Computed properties of Lu4P3Bi (Pm-3m)

Lu4P3Bi was derived from Y4Sb3Bi (Pm-3m) by replacing Sb by P, then replacing Y by Lu.

Method
Structure relaxed by r2SCAN in the program VASP. Relaxed separately: PBEsol (VASP), the machine-learned potential MACE-MPA-0 and LDA (GPAW).

Computing times, on virtual CPUs of a shared AMD EPYC server
Method | k-points | One run
r2SCAN (VASP) | 5×5×5 | not given
r2SCAN (GPAW) | 5×5×5 | 11 min on 8 CPUs
PBEsol (VASP) | 5×5×5 | not given
LDA (GPAW) | 5×5×5 | 3.2 min on 2 CPUs
TASK (GPAW) | 5×5×5 | 11 min on 8 CPUs
HSE06 (VASP) | 3×3×3 | not given
MACE-MPA-0 | n/a | under 1 s on 1 CPU
One run is the wall time to compute the 8-atom cell from scratch, at fixed geometry with those k-points, plus any analysis of its bands, orbitals and charges, which differs between methods. Semilocal runs correct the energies, forces and stresses of HSE06 (VASP) for a coarse k-mesh, and a single run's time leaves them out.

The formation energy's elemental references include orthorhombic P.

Structure
The crystal is cubic (Pm-3m). Its primitive cell in POSCAR format:
Lu4P3Bi
1.0
5.719 0 0
0 5.719 0
0 0 5.719
Lu P Bi
4 3 1
Direct
0 0 0
0 0.5 0.5
0.5 0 0.5
0.5 0.5 0
0.5 0 0
0 0.5 0
0 0 0.5
0.5 0.5 0.5

Stability
At 0 K, SOGGA11 in the program VASP finds no imaginary vibration at the zone centre.

Properties
Property | Method and value
Formation energy (eV/atom) | r2SCAN gives −1.432, PBEsol gives −1.242, MACE-MPA-0 gives −1.239
Volume per atom (Å³) | r2SCAN gives 23.38, PBEsol gives 22.50, MACE-MPA-0 gives 23.08, LDA gives 21.72
Bulk modulus (GPa) | r2SCAN gives 81, PBEsol gives 85, MACE-MPA-0 gives 84, LDA gives 92
Shear modulus (GPa) | r2SCAN gives 59, PBEsol gives 58, MACE-MPA-0 gives 57, LDA gives 63
Debye temperature from elasticity (K) | r2SCAN gives 295, PBEsol gives 293, MACE-MPA-0 gives 291, LDA gives 302
Highest TO phonon at Γ (cm⁻¹) | MACE-MPA-0 gives 237

It has no band gap in r2SCAN. Local-orbital vdW-DF2 in the program SIESTA disagrees on the volume per atom, giving 25.22 Å³. Hartree-Fock in the program VASP has no result, as it failed a test of convergence.